Relaxed structures: ScOF

In ScOF, every Sc atom was replaced by Y, Sb or Lu. Each began in the structure of ScOF, and the atoms and the lattice relaxed within its symmetry.

ScOF (Pnma), relaxed in PBEsol (VASP):
{"group": "Pnma", "cell": {"a": 7.222, "b": 3.405, "c": 5.392}, "sites": [["F", "4c", 0.1111, 0.75, 0.3799], ["O", "4c", 0.1279, 0.75, 0.9027], ["Sc", "4c", 0.1616, 0.25, 0.1317]]}

ScOF (Pnma), relaxed in LDA (GPAW):
{"group": "Pnma", "cell": {"a": 7.125, "b": 3.344, "c": 5.292}, "sites": [["F", "4c", 0.1097, 0.75, 0.3826], ["O", "4c", 0.128, 0.75, 0.9029], ["Sc", "4c", 0.1616, 0.25, 0.1337]]}

YOF (Pnma), relaxed in PBEsol (VASP):
{"group": "Pnma", "cell": {"a": 7.693, "b": 3.677, "c": 5.698}, "sites": [["F", "4c", 0.1119, 0.75, 0.3964], ["O", "4c", 0.131, 0.75, 0.9196], ["Y", "4c", 0.1568, 0.25, 0.149]]}

YOF (Pnma), relaxed in LDA (GPAW) (doubtful: it relaxed to a cell whose proportions differ from the given one's by over 8%):
{"group": "Pnma", "cell": {"a": 7.457, "b": 3.724, "c": 5.3}, "sites": [["F", "4c", 0.1064, 0.75, 0.4861], ["O", "4c", 0.1395, 0.75, 0.9855], ["Y", "4c", 0.1277, 0.25, 0.2134]]}

SbOF (Pnma), unstable to distortion according to a learned potential, relaxed in PBEsol (VASP):
{"group": "Pnma", "cell": {"a": 6.065, "b": 4.056, "c": 8.407}, "sites": [["F", "4c", 0.1249, 0.25, 0.7315], ["O", "4c", 0.0929, 0.75, 0.9449], ["Sb", "4c", 0.2118, 0.25, 0.9581]]}

SbOF (Pnma), unstable to distortion according to a learned potential, relaxed in LDA (GPAW):
{"group": "Pnma", "cell": {"a": 5.746, "b": 3.969, "c": 8.05}, "sites": [["F", "4c", 0.1478, 0.25, 0.7288], ["O", "4c", 0.0961, 0.75, 0.9396], ["Sb", "4c", 0.2248, 0.25, 0.966]]}

LuOF (Pnma), relaxed in PBEsol (VASP):
{"group": "Pnma", "cell": {"a": 7.52, "b": 3.606, "c": 5.674}, "sites": [["F", "4c", 0.1092, 0.75, 0.3822], ["Lu", "4c", 0.1617, 0.25, 0.1356], ["O", "4c", 0.1306, 0.75, 0.9096]]}

LuOF (Pnma), relaxed in LDA (GPAW):
{"group": "Pnma", "cell": {"a": 7.42, "b": 3.551, "c": 5.581}, "sites": [["F", "4c", 0.1072, 0.75, 0.3854], ["Lu", "4c", 0.1618, 0.25, 0.1375], ["O", "4c", 0.1308, 0.75, 0.9107]]}

LuOF (Pnma), held on the lattice of ScOF, relaxed in PBEsol (VASP):
{"group": "Pnma", "cell": {"a": 7.222, "b": 3.405, "c": 5.392}, "sites": [["F", "4c", 0.0951, 0.75, 0.4036], ["Lu", "4c", 0.1591, 0.25, 0.1506], ["O", "4c", 0.1321, 0.75, 0.9176]]}

LuOF (Pnma), held on the lattice of ScOF, relaxed in LDA (GPAW):
{"group": "Pnma", "cell": {"a": 7.125, "b": 3.344, "c": 5.292}, "sites": [["F", "4c", 0.0936, 0.75, 0.4071], ["Lu", "4c", 0.1592, 0.25, 0.1523], ["O", "4c", 0.1316, 0.75, 0.918]]}
